Relaxed structures: NbFe4Pd

One point defect at a time was put into NbFe4Pd: Fe vacancy; Fe-on-Pd antisite; Nb-on-Pd antisite. The perfect cell has 24 atoms. Its lattice was held, and the atoms relaxed.

NbFe4Pd (F-43m), spin-polarized, relaxed in PBEsol:
{"group": "F-43m", "cell": {"a": 6.649}, "sites": [["Fe", "16e", 0.1245, 0.1245, 0.3755], ["Nb", "4a", 0, 0, 0], ["Pd", "4d", 0.25, 0.25, 0.75]]}

NbFe4Pd (F-43m), spin-polarized, relaxed in r2SCAN+rVV10:
{"group": "F-43m", "cell": {"a": 6.795}, "sites": [["Fe", "16e", 0.1259, 0.1259, 0.3741], ["Nb", "4a", 0, 0, 0], ["Pd", "4d", 0.25, 0.25, 0.75]]}

A neutral Fe vacancy in NbFe4Pd (F-43m), 24-atom cell, spin-polarized, relaxed in r2SCAN:
{"group": "R3m", "cell": {"a": 9.645, "c": 11.812}, "sites": [["Fe", "9b", 0.0004, 0.5002, 0.626], ["Fe", "9b", 0.083, 0.1661, 0.7787], ["Fe", "9b", 0.1667, 0.0833, 0.4714], ["Fe", "18c", 0.0005, 0.2505, 0.1247], ["Nb", "3a", 0, 0, 0.9927], ["Nb", "9b", 0.0071, 0.5035, 0.0029], ["Pd", "3a", 0, 0, 0.2501], ["Pd", "9b", 0.169, 0.338, 0.5826]]}

A neutral Fe vacancy in NbFe4Pd (F-43m), 24-atom cell, spin-polarized, relaxed in PBEsol:
{"group": "R3m", "cell": {"a": 9.403, "c": 11.517}, "sites": [["Fe", "9b", 0.0821, 0.1642, 0.7869], ["Fe", "9b", 0.1662, 0.0831, 0.4637], ["Fe", "9b", 0.1667, 0.3334, 0.9575], ["Fe", "18c", 0.084, 0.416, 0.7913], ["Nb", "3a", 0, 0, 0.9978], ["Nb", "9b", 0.0004, 0.5002, 0.0009], ["Pd", "3a", 0, 0, 0.2516], ["Pd", "9b", 0.0007, 0.5004, 0.2504]]}

A neutral Fe vacancy in NbFe4Pd (F-43m), 24-atom cell, spin-polarized, relaxed in r2SCAN+rVV10:
{"group": "R3m", "cell": {"a": 9.61, "c": 11.77}, "sites": [["Fe", "9b", 0.0004, 0.5002, 0.6259], ["Fe", "9b", 0.0829, 0.1659, 0.7786], ["Fe", "9b", 0.1665, 0.0833, 0.4716], ["Fe", "18c", 0.0004, 0.2505, 0.1247], ["Nb", "3a", 0, 0, 0.9928], ["Nb", "9b", 0.007, 0.5035, 0.0028], ["Pd", "3a", 0, 0, 0.2501], ["Pd", "9b", 0.169, 0.338, 0.5826]]}

A neutral Fe-on-Pd antisite in NbFe4Pd (F-43m), 24-atom cell, spin-polarized, relaxed in r2SCAN:
{"group": "P-43m", "cell": {"a": 6.82}, "sites": [["Fe", "1b", 0.5, 0.5, 0.5], ["Fe", "4e", 0.1232, 0.1232, 0.1232], ["Fe", "12i", 0.1275, 0.3757, 0.3757], ["Nb", "4e", 0.2509, 0.2509, 0.7491], ["Pd", "3d", 0, 0, 0.5]]}

A neutral Fe-on-Pd antisite in NbFe4Pd (F-43m), 24-atom cell, spin-polarized, relaxed in PBEsol:
{"group": "P-43m", "cell": {"a": 6.649}, "sites": [["Fe", "1b", 0.5, 0.5, 0.5], ["Fe", "4e", 0.1255, 0.1255, 0.1255], ["Fe", "12i", 0.1272, 0.3756, 0.3756], ["Nb", "4e", 0.2506, 0.2506, 0.7494], ["Pd", "3d", 0, 0, 0.5]]}

A neutral Fe-on-Pd antisite in NbFe4Pd (F-43m), 24-atom cell, spin-polarized, relaxed in r2SCAN+rVV10:
{"group": "P-43m", "cell": {"a": 6.795}, "sites": [["Fe", "1b", 0.5, 0.5, 0.5], ["Fe", "4e", 0.1232, 0.1232, 0.1232], ["Fe", "12i", 0.1275, 0.3756, 0.3756], ["Nb", "4e", 0.2508, 0.2508, 0.7492], ["Pd", "3d", 0, 0, 0.5]]}

A neutral Nb-on-Pd antisite in NbFe4Pd (F-43m), 24-atom cell, spin-polarized, relaxed in r2SCAN:
{"group": "P-43m", "cell": {"a": 6.82}, "sites": [["Fe", "4e", 0.1231, 0.1231, 0.1231], ["Fe", "12i", 0.1264, 0.3752, 0.3752], ["Nb", "1b", 0.5, 0.5, 0.5], ["Nb", "4e", 0.2451, 0.2451, 0.7549], ["Pd", "3d", 0, 0, 0.5]]}

A neutral Nb-on-Pd antisite in NbFe4Pd (F-43m), 24-atom cell, spin-polarized, relaxed in PBEsol:
{"group": "P-43m", "cell": {"a": 6.649}, "sites": [["Fe", "4e", 0.1262, 0.1262, 0.1262], ["Fe", "12i", 0.1262, 0.3756, 0.3756], ["Nb", "1b", 0.5, 0.5, 0.5], ["Nb", "4e", 0.2434, 0.2434, 0.7566], ["Pd", "3d", 0, 0, 0.5]]}

A neutral Nb-on-Pd antisite in NbFe4Pd (F-43m), 24-atom cell, spin-polarized, relaxed in r2SCAN+rVV10:
{"group": "P-43m", "cell": {"a": 6.795}, "sites": [["Fe", "4e", 0.1232, 0.1232, 0.1232], ["Fe", "12i", 0.1262, 0.3751, 0.3751], ["Nb", "1b", 0.5, 0.5, 0.5], ["Nb", "4e", 0.2451, 0.2451, 0.7549], ["Pd", "3d", 0, 0, 0.5]]}
